Relaxed structures: Ga8As3Sb5

In Ga8As3Sb5, every As atom was replaced by N or P. Each began in the structure of Ga8As3Sb5, and the atoms and the lattice relaxed within its symmetry.

Ga8N3Sb5 (P3m1), unstable to distortion according to a learned potential, relaxed in PBEsol (VASP):
{"group": "P3m1", "cell": {"a": 3.937, "c": 25.777}, "sites": [["Ga", "1b", "1/3", "2/3", 0.011], ["Ga", "1b", "1/3", "2/3", 0.2475], ["Ga", "1b", "1/3", "2/3", 0.4859], ["Ga", "1b", "1/3", "2/3", 0.7763], ["Ga", "1c", "2/3", "1/3", 0.0933], ["Ga", "1c", "2/3", "1/3", 0.3364], ["Ga", "1c", "2/3", "1/3", 0.6313], ["Ga", "1c", "2/3", "1/3", 0.924], ["N", "1b", "1/3", "2/3", 0.0842], ["N", "1b", "1/3", "2/3", 0.3222], ["N", "1c", "2/3", "1/3", 0.9991], ["Sb", "1b", "1/3", "2/3", 0.5878], ["Sb", "1b", "1/3", "2/3", 0.8775], ["Sb", "1c", "2/3", "1/3", 0.1988], ["Sb", "1c", "2/3", "1/3", 0.4418], ["Sb", "1c", "2/3", "1/3", 0.7328]]}

Ga8P3Sb5 (P3m1), relaxed in PBEsol (VASP):
{"group": "P3m1", "cell": {"a": 4.134, "c": 27.312}, "sites": [["Ga", "1b", "1/3", "2/3", 0.004], ["Ga", "1b", "1/3", "2/3", 0.2493], ["Ga", "1b", "1/3", "2/3", 0.4942], ["Ga", "1b", "1/3", "2/3", 0.7594], ["Ga", "1c", "2/3", "1/3", 0.1159], ["Ga", "1c", "2/3", "1/3", 0.3609], ["Ga", "1c", "2/3", "1/3", 0.6269], ["Ga", "1c", "2/3", "1/3", 0.8922], ["P", "1b", "1/3", "2/3", 0.0912], ["P", "1b", "1/3", "2/3", 0.3361], ["P", "1c", "2/3", "1/3", 0.9786], ["Sb", "1b", "1/3", "2/3", 0.5908], ["Sb", "1b", "1/3", "2/3", 0.8556], ["Sb", "1c", "2/3", "1/3", 0.213], ["Sb", "1c", "2/3", "1/3", 0.4584], ["Sb", "1c", "2/3", "1/3", 0.7232]]}

Ga8P3Sb5 (P3m1), held on the lattice of Ga8As3Sb5, relaxed in r2SCAN (VASP):
{"group": "P3m1", "cell": {"a": 4.208, "c": 27.745}, "sites": [["Ga", "1b", "1/3", "2/3", 0.004], ["Ga", "1b", "1/3", "2/3", 0.2491], ["Ga", "1b", "1/3", "2/3", 0.4942], ["Ga", "1b", "1/3", "2/3", 0.7592], ["Ga", "1c", "2/3", "1/3", 0.1163], ["Ga", "1c", "2/3", "1/3", 0.3613], ["Ga", "1c", "2/3", "1/3", 0.6267], ["Ga", "1c", "2/3", "1/3", 0.8918], ["P", "1b", "1/3", "2/3", 0.0908], ["P", "1b", "1/3", "2/3", 0.3358], ["P", "1c", "2/3", "1/3", 0.9779], ["Sb", "1b", "1/3", "2/3", 0.5912], ["Sb", "1b", "1/3", "2/3", 0.8556], ["Sb", "1c", "2/3", "1/3", 0.2135], ["Sb", "1c", "2/3", "1/3", 0.459], ["Sb", "1c", "2/3", "1/3", 0.7235]]}

Ga8P3Sb5 (P3m1), held on the lattice of Ga8As3Sb5, relaxed in PBEsol (VASP):
{"group": "P3m1", "cell": {"a": 4.196, "c": 27.65}, "sites": [["Ga", "1b", "1/3", "2/3", 0.004], ["Ga", "1b", "1/3", "2/3", 0.2492], ["Ga", "1b", "1/3", "2/3", 0.4942], ["Ga", "1b", "1/3", "2/3", 0.7593], ["Ga", "1c", "2/3", "1/3", 0.1161], ["Ga", "1c", "2/3", "1/3", 0.361], ["Ga", "1c", "2/3", "1/3", 0.6267], ["Ga", "1c", "2/3", "1/3", 0.8919], ["P", "1b", "1/3", "2/3", 0.091], ["P", "1b", "1/3", "2/3", 0.336], ["P", "1c", "2/3", "1/3", 0.9783], ["Sb", "1b", "1/3", "2/3", 0.5911], ["Sb", "1b", "1/3", "2/3", 0.8557], ["Sb", "1c", "2/3", "1/3", 0.2134], ["Sb", "1c", "2/3", "1/3", 0.4587], ["Sb", "1c", "2/3", "1/3", 0.7234]]}
